RhPt2Zn (I-4m2)

The starting structure is a calculated one from the Alexandria database (agm003165919).

Structure relaxed by r2SCAN in our DFT code. Relaxed separately: the hybrid HSE06 (our DFT code).

Computing times, on virtual CPUs of a shared AMD EPYC server
Method | k-points | One run
r2SCAN (our DFT code) | 14×14×14 | 1.8 min on 1 CPU
TM (VASP) | 14×14×14 | not given
MS2 (VASP) | 14×14×14 | not given
HSE03 (our DFT code) | 11×11×11 | 54 s on 8 CPUs
HSE06 (our DFT code) | 11×11×11 | 54 s on 8 CPUs
PBEsol+DMFT (w2dynamics) | 16×16×16 | not given
One run is the wall time to compute the 4-atom cell from scratch, at fixed geometry with those k-points, plus any analysis of its bands, orbitals and charges, which differs between methods. DMFT's k-points and times are for primitive cells, which can have fewer atoms, and one run covers its bands and all the iterations of its loop.

The plasma energy is the unscreened one, from the bands' slopes on the Fermi surface, which was sampled on a fine grid of its own, and not on the k-mesh. It is not the plasmon's energy, which is shifted by transitions between bands. Among metals that have been measured, Drude fits to optical data mostly come within 10% of such values for simple and noble metals. They are up to about 40% lower for transition metals and their compounds, and lower still for strongly correlated ones. The mean over directions is a root mean square. Spin-orbit coupling can matter with Pt: in tests on metals with 5d elements, it lowered the plasma energy by 5% typically and 17% at most. The resistivity is only the part that phonons cause in a perfect, ordered crystal, by the Boltzmann equation with harmonic phonons and no thermal expansion. In tests, half of 74 compounds measured 1.1 to 2 times r2SCAN's value, or 1.2 to 2.1 times PBEsol's, in part from their defects. A quarter measured more, carbides often several times as much, and a few about a third less than was computed. Spin-orbit coupling is left out, and can matter with Pt: in tests with Ta, W, Re, Ir and Pt, leaving it out put the resistivity 4 to 36% low. With a mean free path under about 3 nm a real metal's resistivity begins to saturate. That is left out, and may be why PBEsol puts titanium's and vanadium's about 25% high. Vanadium's is 60% high in r2SCAN, which makes its coupling too strong. The mean over directions is the inverse of the mean conductivity, and is near a polycrystal's value. HSE06 tends to make a metal's bands too wide and its moments too large, so a GGA is often nearer to measurement.

The crystal is tetragonal (I-4m2). Its primitive cell in JSON:
{"lattice_angstrom": [[-1.9457, 1.9457, 3.8144], [1.9457, -1.9457, 3.8144], [1.9457, 1.9457, -3.8144]], "species": ["Zn", "Rh", "Pt", "Pt"], "fractional": [[0.75, 0.25, 0.5], [0.0, 0.0, 0.0], [0.5, 0.5, 0.0], [0.25, 0.75, 0.5]]}

At 0 K, r2SCAN finds no imaginary vibration in a supercell of 500 atoms.

Method | Formation energy (eV/atom) | Volume per atom (Å³) | Resistivity from phonons at 300 K (mean over directions), in μΩ cm | Drude plasma energy (mean over directions), in eV
r2SCAN | −0.267 | 14.44 | 63.1 | 3.88
HSE06 | −0.316 | 14.39 | n/a | n/a

It has no band gap in r2SCAN, and the states at the Fermi level are mainly Pt d and Rh d. It has none in HSE03 or HSE06 either. Dynamical mean-field theory (PBEsol+DMFT in w2dynamics; U = 4.5 eV and J = 0.67 eV on Rh d) describes the paramagnet at 600 K. Such results depend on U and J. The paramagnet is a Fermi liquid. It has a mass enhancement of 1.1 and no large unscreened d moment.